Crystal record: Ca4N2Se (Cmcm)

The starting structure is a calculated one from the Alexandria database (agm003453378).

HSE06: hybrid DFT (VASP), gave the structure
r2SCAN: meta-GGA DFT (VASP), relaxed for itself
SevenNet-0: machine-learned potential, relaxed for itself
r2SCAN50: hybrid DFT (VASP), at the HSE06 geometry

Computing times, on virtual CPUs of a shared Intel Xeon server
Method | k-points | One run
HSE06 (VASP) | 4×4×1 | 23 min on 16 CPUs
r2SCAN (VASP) | 8×8×2 | 2.8 min on 12 CPUs
r2SCAN50 (VASP) | 4×4×1 | 7.7 min on 16 CPUs
SevenNet-0 | n/a | under 1 s on 1 CPU
One run is the wall time to compute the 14-atom cell from scratch, at fixed geometry with those k-points, plus any analysis of its bands, orbitals and charges, which differs between methods. Semilocal runs correct the energies, forces and stresses of HSE06 (VASP) for a coarse k-mesh, and a single run's time leaves them out.

r2SCAN50 is a global hybrid on r2SCAN. r2SCAN50 typically makes a semiconductor's gap 2.2 eV too wide. The HSE06 k-mesh is coarse, which can put its gap about 0.1 eV off.

Property | Method and value
Band gap (eV) | HSE06 gives 1.76, r2SCAN gives 1.22, r2SCAN50 gives 4.14
Formation energy (eV/atom) | HSE06 gives −1.160, r2SCAN gives −1.333, SevenNet-0 gives −1.171
Volume per atom (Å³) | HSE06 gives 19.84, r2SCAN gives 19.85, SevenNet-0 gives 20.13
Bulk modulus (GPa) | SevenNet-0 gives 60
Harmonic-mean electron mass (m_e) | r2SCAN gives 0.404
Harmonic-mean hole mass (m_e) | r2SCAN gives 1.20

In HSE06 the gap is indirect; the valence edge is mainly N p.

At 0 K, SevenNet-0 finds no imaginary vibration in a supercell of 56 atoms.

The crystal is orthorhombic (Cmcm). Its primitive cell in POSCAR format:
Ca4N2Se
1.0
1.8651 -6.1229 0
1.8651 6.1229 0
0 0 12.1619
N Ca Se
4 8 2
Direct
0.6372 0.3628 0.0689
0.3628 0.6372 0.9311
0.3628 0.6372 0.5689
0.6372 0.3628 0.4311
0 0 0
0 0 0.5
0.5637 0.4363 0.25
0.4363 0.5637 0.75
0.7375 0.2625 0.6004
0.2625 0.7375 0.3996
0.2625 0.7375 0.1004
0.7375 0.2625 0.8996
0.8888 0.1112 0.25
0.1112 0.8888 0.75